Crystal record: MoPt5Cu4 (P4/mmm)

The starting structure is a calculated one from the Alexandria database (agm006111592).

How was it computed?
The geometry is from r2SCAN (our DFT code, 500 eV cutoff) under symmetry constraints. Single-point runs followed with the hybrid HSE06 (our DFT code). Values from PBEsol (our DFT code) follow a separate relaxation.

Computing times, on virtual CPUs of a shared AMD EPYC server
Method | k-points | One run
r2SCAN (our DFT code) | 12×12×2 | 99 s on 1 CPU
r2SCAN (VASP) | 12×12×2 | not given
PBEsol (our DFT code) | 12×12×2 | 62 s on 1 CPU
r2SCAN+D3(BJ)-ATM (our DFT code) | 12×12×2 | 55 s on 1 CPU
HSE06 (our DFT code) | 11×11×2 | 76 s on 8 CPUs
HSEsol (our DFT code) | 11×11×2 | 54 s on 8 CPUs
One run is the wall time to compute the 10-atom cell from scratch, at fixed geometry with those k-points, plus any analysis of its bands, orbitals and charges, which differs between methods.

HSE06 tends to make a metal's bands too wide and its moments too large, so a GGA is often nearer to measurement. The density of states is a broadened average over interpolated bands, and can be 20% or more from the value at the Fermi level itself.

Where are the atoms?
The crystal is tetragonal (P4/mmm). Its primitive cell in POSCAR format:
MoPt5Cu4
1.0
2.7624 0 0
0 2.7624 0
0 0 18.0819
Cu Mo Pt
4 1 5
Direct
0 0 0.2079
0 0 0.7921
0 0 0.4023
0 0 0.5977
0 0 0
0.5 0.5 0.5
0.5 0.5 0.106
0.5 0.5 0.894
0.5 0.5 0.3042
0.5 0.5 0.6958

What is known of its stability?
At 0 K, PBEsol finds no imaginary vibration at the zone centre.

What does the calculation predict?
Formation energy (eV/atom): r2SCAN gives −0.213, PBEsol gives −0.190
Volume per atom (Å³): r2SCAN gives 13.80, PBEsol gives 13.58
Bulk modulus (GPa): PBEsol gives 236
Density of states at E_F (states/eV per atom): r2SCAN gives 0.70, HSE06 gives 0.45, PBEsol gives 0.78
Shear modulus (GPa): PBEsol gives 91
Debye temperature from elasticity (K): PBEsol gives 332

It has no band gap in r2SCAN, and the states at the Fermi level are mainly Pt d and Cu d. It has none in HSE06 or HSEsol either. The force field EAM disagrees on the shear modulus, giving 50 GPa.